Relaxed structures: SrMnPb2

In SrMnPb2, every Sr atom was replaced by Ca, Ba or La. Each began in the structure of SrMnPb2, and the atoms and the lattice relaxed within its symmetry.

BaMnPb2 (I4/mmm), spin-polarized, not the ground state, unstable to distortion according to a learned potential, relaxed in PBE (VASP):
{"group": "I4/mmm", "cell": {"a": 4.696, "c": 24.222}, "sites": [["Ba", "4e", 0, 0, 0.1246], ["Mn", "4d", 0, 0.5, 0.25], ["Pb", "4c", 0, 0.5, 0], ["Pb", "4e", 0, 0, 0.3127]]}

CaMnPb2 (I4/mmm), held on the lattice of SrMnPb2, spin-polarized, relaxed in PBE (VASP):
{"group": "I4/mmm", "cell": {"a": 4.654, "c": 22.421}, "sites": [["Ca", "4e", 0, 0, 0.1311], ["Mn", "4d", 0, 0.5, 0.25], ["Pb", "4c", 0, 0.5, 0], ["Pb", "4e", 0, 0, 0.3241]]}
